Relaxed structures: CuAlTe2

Hydrostatic pressure was applied to CuAlTe2. The atoms and the lattice relaxed at each pressure.

CuAlTe2 (P3m1), at 2 GPa, relaxed in PBEsol (VASP):
{"group": "P3m1", "cell": {"a": 4.187, "c": 6.892}, "sites": [["Al", "1a", 0, 0, 0.5281], ["Cu", "1c", "2/3", "1/3", 0.9819], ["Te", "1a", 0, 0, 0.8951], ["Te", "1c", "2/3", "1/3", 0.3555]]}

CuAlTe2 (P3m1), at 4 GPa, relaxed in PBEsol (VASP):
{"group": "P3m1", "cell": {"a": 4.144, "c": 6.834}, "sites": [["Al", "1a", 0, 0, 0.5276], ["Cu", "1c", "2/3", "1/3", 0.9829], ["Te", "1a", 0, 0, 0.8952], ["Te", "1c", "2/3", "1/3", 0.355]]}

CuAlTe2 (P3m1), at 6 GPa, relaxed in PBEsol (VASP):
{"group": "P3m1", "cell": {"a": 4.105, "c": 6.786}, "sites": [["Al", "1a", 0, 0, 0.5272], ["Cu", "1c", "2/3", "1/3", 0.9838], ["Te", "1a", 0, 0, 0.8952], ["Te", "1c", "2/3", "1/3", 0.3545]]}
